Relaxed structures: Co8NiIr

In Co8NiIr, every Ni atom was replaced by Ru, Rh or Pt. Each began in the structure of Co8NiIr, and the atoms and the lattice relaxed within its symmetry.

Co8RhIr (P3m1), spin-polarized, relaxed in PBEsol (VASP):
{"group": "P3m1", "cell": {"a": 2.551, "c": 20.052}, "sites": [["Co", "1a", 0, 0, 0.1593], ["Co", "1a", 0, 0, 0.3522], ["Co", "1a", 0, 0, 0.5455], ["Co", "1a", 0, 0, 0.9471], ["Co", "1c", "2/3", "1/3", 0.2549], ["Co", "1c", "2/3", "1/3", 0.4482], ["Co", "1c", "2/3", "1/3", 0.6412], ["Co", "1c", "2/3", "1/3", 0.852], ["Ir", "1c", "2/3", "1/3", 0.0534], ["Rh", "1a", 0, 0, 0.7464]]}
